Relaxed structures: LaGe

The crystal structure of LaGe was changed from Cmcm to wurtzite, zinc blende or NiAs type. The composition was held, and the atoms and the lattice relaxed within each structure's symmetry.

LaGe (Cmcm), relaxed in r2SCAN (VASP):
{"group": "Cmcm", "cell": {"a": 4.583, "b": 13.837, "c": 6.775}, "sites": [["Ge", "8f", 0, 0.4009, 0.5561], ["La", "4c", 0, 0.0471, 0.75], ["La", "4c", 0, 0.2258, 0.25]]}

LaGe (Cmcm), relaxed in PBEsol (VASP):
{"group": "Cmcm", "cell": {"a": 4.533, "b": 13.559, "c": 6.708}, "sites": [["Ge", "8f", 0, 0.4021, 0.5548], ["La", "4c", 0, 0.0486, 0.75], ["La", "4c", 0, 0.2258, 0.25]]}

LaGe (P63/mmc), started as wurtzite, unstable to distortion according to a learned potential, relaxed in r2SCAN (VASP):
{"group": "P6_3/mmc", "cell": {"a": 5.378, "c": 6.0}, "sites": [["Ge", "2c", "1/3", "2/3", 0.25], ["La", "2d", "1/3", "2/3", 0.75]]}

LaGe (P63/mmc), started as wurtzite, unstable to distortion according to a learned potential, relaxed in PBEsol (VASP):
{"group": "P6_3/mmc", "cell": {"a": 5.309, "c": 5.911}, "sites": [["Ge", "2c", "1/3", "2/3", 0.25], ["La", "2d", "1/3", "2/3", 0.75]]}

LaGe (F-43m), unstable to distortion according to a learned potential, relaxed in r2SCAN (VASP):
{"group": "F-43m", "cell": {"a": 6.808}, "sites": [["Ge", "4d", 0.25, 0.25, 0.75], ["La", "4a", 0, 0, 0]]}

LaGe (F-43m), unstable to distortion according to a learned potential, relaxed in PBEsol (VASP):
{"group": "F-43m", "cell": {"a": 6.715}, "sites": [["Ge", "4d", 0.25, 0.25, 0.75], ["La", "4a", 0, 0, 0]]}

LaGe (P63/mmc), started as NiAs type, unstable to distortion according to a learned potential, relaxed in r2SCAN (VASP):
{"group": "P6_3/mmc", "cell": {"a": 4.259, "c": 7.889}, "sites": [["Ge", "2c", "1/3", "2/3", 0.25], ["La", "2a", 0, 0, 0]]}

LaGe (P63/mmc), started as NiAs type, unstable to distortion according to a learned potential, relaxed in PBEsol (VASP):
{"group": "P6_3/mmc", "cell": {"a": 4.184, "c": 7.772}, "sites": [["Ge", "2c", "1/3", "2/3", 0.25], ["La", "2a", 0, 0, 0]]}
